Relaxed structures: SrNiCu2

Films of SrNiCu2 with (10-10) faces were cut to different thicknesses. Each has the bulk's composition, and bare surfaces. Indices refer to the conventional cell of the ordered crystal (R-3m). The in-plane lattice was held at the bulk's, and all atoms relaxed.

SrNiCu2 (R-3m), relaxed in r2SCAN+rVV10 (our DFT code):
{"group": "R-3m", "cell": {"a": 4.104, "c": 15.424}, "sites": [["Cu", "6c", 0, 0, 0.189], ["Ni", "3b", 0, 0, 0.5], ["Sr", "3a", 0, 0, 0]]}

SrNiCu2 (R-3m), relaxed in WC (SIESTA):
{"group": "R-3m", "cell": {"a": 4.099, "c": 15.352}, "sites": [["Cu", "6c", 0, 0, 0.1903], ["Ni", "3b", 0, 0, 0.5], ["Sr", "3a", 0, 0, 0]]}

The (10-10) surface of SrNiCu2 (R-3m), 3.6 Å film, relaxed in r2SCAN (our DFT code):
12
Lattice="4.1211 0 0 0 15.5286 0 0 0 15.3688" pbc="T T F"
Cu 2.061 7.392 5.835
Cu 2.061 13.143 6.483
Cu 0 7.96 7.012
Sr 2.061 10.321 7.219
Ni 2.061 2.789 7.293
Sr 0 5.176 7.684
Ni 0 12.94 7.684
Sr 2.061 0.032 8.15
Ni 2.061 7.564 8.076
Cu 0 2.392 8.356
Cu 2.061 12.738 8.885
Cu 2.061 2.961 9.533

The (10-10) surface of SrNiCu2 (R-3m), 3.6 Å film, relaxed in PBEsol (our DFT code):
12
Lattice="4.1029 0 0 0 15.2959 0 0 0 15.3688" pbc="T T F"
Cu 2.051 7.266 5.836
Cu 2.051 12.962 6.482
Cu 0 7.849 7.001
Sr 2.051 10.166 7.2
Ni 2.051 2.76 7.287
Sr 0 5.099 7.684
Ni 0 12.747 7.684
Ni 2.051 7.437 8.082
Sr 2.051 0.031 8.169
Cu 0 2.348 8.368
Cu 2.051 12.531 8.887
Cu 2.051 2.931 9.533

The (10-10) surface of SrNiCu2 (R-3m), 3.6 Å film, relaxed in r2SCAN+rVV10 (our DFT code):
12
Lattice="4.1036 0 0 0 15.424 0 0 0 15.3688" pbc="T T F"
Cu 2.052 7.306 5.858
Cu 2.052 13.088 6.488
Cu 0 7.913 7.019
Sr 2.052 10.259 7.151
Ni 2.052 2.754 7.274
Sr 0 5.141 7.684
Ni 0 12.853 7.684
Ni 2.052 7.529 8.095
Sr 2.052 0.023 8.218
Cu 0 2.37 8.35
Cu 2.052 12.618 8.881
Cu 2.052 2.977 9.511

The (10-10) surface of SrNiCu2 (R-3m), 3.6 Å film, relaxed in WC (SIESTA):
12
Lattice="4.0986 0 0 0 15.3512 0 0 0 15.3688" pbc="T T F"
Cu 2.049 7.277 5.971
Cu 2.049 12.899 6.459
Ni 2.049 2.805 7.158
Cu 0 7.9 7.191
Sr 2.049 10.183 7.442
Sr 0 5.117 7.684
Ni 0 12.793 7.684
Sr 2.049 0.051 7.927
Cu 0 2.334 8.178
Ni 2.049 7.429 8.211
Cu 2.049 12.687 8.91
Cu 2.049 2.957 9.397

The (10-10) surface of SrNiCu2 (R-3m), 4.7 Å film, relaxed in r2SCAN (our DFT code):
16
Lattice="4.1211 0 0 0 15.5286 0 0 0 16.5532" pbc="T T F"
Cu 2.061 12.667 5.98
Sr 2.061 9.832 6.715
Sr 2.061 0.097 6.983
Ni 0 12.473 7.173
Ni 2.061 4.189 7.572
Cu 0 2.904 7.651
Cu 2.061 6.558 7.7
Cu 0 7.899 8.186
Cu 2.061 12.806 8.368
Cu 2.061 2.273 8.902
Cu 0 14.147 8.853
Ni 0 0.988 8.981
Ni 2.061 8.232 9.38
Sr 0 5.08 9.57
Sr 0 10.873 9.838
Cu 0 8.038 10.573

The (10-10) surface of SrNiCu2 (R-3m), 4.7 Å film, relaxed in PBEsol (our DFT code):
16
Lattice="4.1029 0 0 0 15.2959 0 0 0 16.5532" pbc="T T F"
Cu 2.051 12.479 5.959
Sr 2.051 9.685 6.736
Sr 2.051 0.086 7.009
Ni 0 12.251 7.153
Cu 0 2.863 7.645
Ni 2.051 4.139 7.565
Cu 2.051 6.487 7.705
Cu 0 7.803 8.202
Cu 2.051 12.592 8.351
Cu 0 13.908 8.848
Cu 2.051 2.236 8.908
Ni 0 0.96 8.988
Ni 2.051 8.144 9.4
Sr 0 5.012 9.544
Sr 0 10.709 9.818
Cu 0 7.916 10.594

The (10-10) surface of SrNiCu2 (R-3m), 4.7 Å film, relaxed in r2SCAN+rVV10 (our DFT code):
16
Lattice="4.1036 0 0 0 15.424 0 0 0 16.5532" pbc="T T F"
Cu 2.052 12.593 5.982
Sr 2.052 9.764 6.714
Sr 2.052 0.11 6.982
Ni 0 12.393 7.175
Cu 0 2.875 7.637
Ni 2.052 4.153 7.552
Cu 2.052 6.51 7.691
Cu 0 7.84 8.184
Cu 2.052 12.726 8.369
Cu 2.052 2.266 8.916
Cu 0 14.055 8.862
Ni 0 0.989 9.001
Ni 2.052 8.172 9.378
Sr 0 5.032 9.571
Sr 0 10.801 9.84
Cu 0 7.973 10.571

The (10-10) surface of SrNiCu2 (R-3m), 4.7 Å film, relaxed in WC (SIESTA):
16
Lattice="4.0986 0 0 0 15.3512 0 0 0 16.5532" pbc="T T F"
Cu 2.049 12.57 6.022
Sr 2.049 9.748 6.757
Sr 2.049 0.144 7.027
Ni 0 12.32 7.228
Ni 2.049 4.105 7.537
Cu 0 2.841 7.582
Cu 2.049 6.452 7.666
Cu 0 7.793 8.133
Cu 2.049 12.676 8.42
Cu 0 14.016 8.888
Ni 0 1.012 9.016
Cu 2.049 2.276 8.971
Ni 2.049 8.149 9.325
Sr 0 4.973 9.526
Sr 0 10.721 9.796
Cu 0 7.899 10.531

The (10-10) surface of SrNiCu2 (R-3m), 5.9 Å film, relaxed in r2SCAN (our DFT code):
20
Lattice="4.1211 0 0 0 15.5286 0 0 0 17.7376" pbc="T T F"
Cu 2.061 7.372 6.588
Sr 2.061 10.335 6.62
Cu 2.061 13.314 6.557
Ni 2.061 2.377 6.779
Sr 0 5.082 7.48
Ni 0 12.623 7.586
Cu 0 8.07 7.67
Cu 0 2.213 7.842
Cu 2.061 12.489 8.781
Sr 2.061 0 8.869
Ni 2.061 7.764 8.869
Cu 2.061 3.039 8.957
Cu 0 13.316 9.895
Cu 0 7.458 10.068
Ni 0 2.905 10.152
Sr 0 10.447 10.258
Ni 2.061 13.152 10.959
Sr 2.061 5.194 11.117
Cu 2.061 8.157 11.149
Cu 2.061 2.215 11.18

The (10-10) surface of SrNiCu2 (R-3m), 5.9 Å film, relaxed in PBEsol (our DFT code):
20
Lattice="4.1029 0 0 0 15.2959 0 0 0 17.7376" pbc="T T F"
Cu 2.051 7.254 6.587
Sr 2.051 10.192 6.631
Cu 2.051 13.146 6.569
Ni 2.051 2.335 6.774
Sr 0 5.013 7.531
Ni 0 12.434 7.586
Cu 0 7.974 7.671
Cu 0 2.166 7.846
Cu 2.051 12.296 8.785
Sr 2.051 0 8.869
Ni 2.051 7.648 8.869
Cu 2.051 3 8.953
Cu 0 13.13 9.892
Cu 0 7.321 10.066
Ni 0 2.862 10.152
Sr 0 10.283 10.206
Ni 2.051 12.961 10.963
Sr 2.051 5.104 11.107
Cu 2.051 2.15 11.169
Cu 2.051 8.042 11.15

The (10-10) surface of SrNiCu2 (R-3m), 5.9 Å film, relaxed in r2SCAN+rVV10 (our DFT code):
20
Lattice="4.1036 0 0 0 15.424 0 0 0 17.7376" pbc="T T F"
Cu 2.052 7.329 6.59
Sr 2.052 10.282 6.613
Cu 2.052 13.254 6.567
Ni 2.052 2.362 6.771
Sr 0 5.054 7.489
Ni 0 12.556 7.592
Cu 0 8.034 7.675
Cu 0 2.191 7.838
Cu 2.052 12.406 8.786
Sr 2.052 0 8.869
Ni 2.052 7.712 8.869
Cu 2.052 3.018 8.951
Cu 0 13.233 9.9
Ni 0 2.868 10.145
Cu 0 7.39 10.062
Sr 0 10.37 10.249
Ni 2.052 13.062 10.967
Sr 2.052 5.142 11.125
Cu 2.052 8.096 11.148
Cu 2.052 2.17 11.17

The (10-10) surface of SrNiCu2 (R-3m), 5.9 Å film, relaxed in WC (SIESTA):
20
Lattice="4.0986 0 0 0 15.3512 0 0 0 17.7376" pbc="T T F"
Cu 2.049 7.263 6.583
Cu 2.049 13.198 6.576
Sr 2.049 10.227 6.67
Ni 2.049 2.354 6.778
Sr 0 5.024 7.563
Ni 0 12.47 7.61
Cu 0 8.019 7.664
Cu 0 2.141 7.822
Cu 2.049 12.342 8.794
Sr 2.049 0 8.869
Cu 2.049 3.009 8.944
Ni 2.049 7.676 8.869
Cu 0 13.211 9.916
Ni 0 2.881 10.128
Cu 0 7.333 10.074
Sr 0 10.327 10.175
Ni 2.049 12.997 10.959
Sr 2.049 5.124 11.067
Cu 2.049 2.153 11.161
Cu 2.049 8.089 11.155

The (10-10) surface of SrNiCu2 (R-3m), 7.1 Å film, relaxed in r2SCAN (our DFT code):
24
Lattice="4.1211 0 0 0 15.5286 0 0 0 18.922" pbc="T T F"
Cu 2.061 7.297 6.2
Cu 2.061 13.176 6.589
Sr 2.061 10.304 6.712
Ni 2.061 2.581 6.958
Cu 0 7.991 7.32
Sr 0 5.061 7.526
Ni 0 12.691 7.716
Cu 0 2.273 8.077
Ni 2.061 7.692 8.478
Sr 2.061 15.487 8.575
Cu 2.061 12.53 8.922
Cu 2.061 2.926 9.231
Cu 0 7.426 9.691
Cu 0 13.351 10
Sr 0 10.394 10.347
Ni 0 2.66 10.444
Cu 2.061 8.08 10.845
Ni 2.061 13.19 11.206
Sr 2.061 5.291 11.395
Cu 2.061 2.361 11.602
Ni 0 7.772 11.964
Sr 0 0.048 12.209
Cu 0 12.705 12.333
Cu 0 3.056 12.722

The (10-10) surface of SrNiCu2 (R-3m), 7.1 Å film, relaxed in PBEsol (our DFT code):
24
Lattice="4.1029 0 0 0 15.2959 0 0 0 18.922" pbc="T T F"
Cu 2.051 7.162 6.213
Cu 2.051 12.995 6.599
Sr 2.051 10.144 6.742
Ni 2.051 2.55 6.955
Cu 0 7.876 7.328
Sr 0 4.98 7.562
Ni 0 12.48 7.718
Cu 0 2.217 8.074
Ni 2.051 7.573 8.489
Sr 2.051 15.255 8.61
Cu 2.051 12.331 8.926
Cu 2.051 2.894 9.225
Cu 0 7.303 9.697
Cu 0 13.162 9.996
Sr 0 10.238 10.312
Ni 0 2.624 10.433
Cu 2.051 7.981 10.848
Ni 2.051 13.013 11.204
Sr 2.051 5.217 11.36
Cu 2.051 2.322 11.594
Ni 0 7.647 11.967
Sr 0 0.053 12.18
Cu 0 12.498 12.323
Cu 0 3.035 12.709

The (10-10) surface of SrNiCu2 (R-3m), 7.1 Å film, relaxed in r2SCAN+rVV10 (our DFT code):
24
Lattice="4.1036 0 0 0 15.424 0 0 0 18.922" pbc="T T F"
Cu 2.052 7.245 6.208
Cu 2.052 13.111 6.597
Sr 2.052 10.245 6.698
Ni 2.052 2.577 6.96
Cu 0 7.953 7.327
Sr 0 5.031 7.536
Ni 0 12.61 7.719
Cu 0 2.253 8.081
Ni 2.052 7.65 8.482
Sr 2.052 15.39 8.607
Cu 2.052 12.439 8.921
Cu 2.052 2.921 9.231
Cu 0 7.362 9.691
Cu 0 13.268 10.001
Sr 0 10.317 10.315
Ni 0 2.633 10.44
Cu 2.052 8.03 10.84
Ni 2.052 13.096 11.203
Sr 2.052 5.252 11.386
Cu 2.052 2.33 11.595
Ni 0 7.706 11.962
Sr 0 0.037 12.224
Cu 0 12.595 12.325
Cu 0 3.038 12.714

The (10-10) surface of SrNiCu2 (R-3m), 7.1 Å film, relaxed in WC (SIESTA):
24
Lattice="4.0986 0 0 0 15.3512 0 0 0 18.922" pbc="T T F"
Cu 2.049 7.216 6.295
Cu 2.049 13.106 6.617
Sr 2.049 10.225 6.728
Ni 2.049 2.643 6.92
Cu 0 7.979 7.397
Sr 0 5.037 7.586
Ni 0 12.512 7.721
Cu 0 2.227 7.979
Ni 2.049 7.695 8.561
Sr 2.049 0.007 8.688
Cu 2.049 12.381 8.921
Cu 2.049 2.952 9.171
Cu 0 7.283 9.751
Cu 0 13.205 10.001
Sr 0 10.227 10.234
Ni 0 2.54 10.361
Cu 2.049 8.007 10.943
Ni 2.049 13.074 11.201
Sr 2.049 5.197 11.336
Cu 2.049 2.255 11.524
Ni 0 7.591 12.002
Sr 0 0.009 12.193
Cu 0 12.48 12.305
Cu 0 3.018 12.627
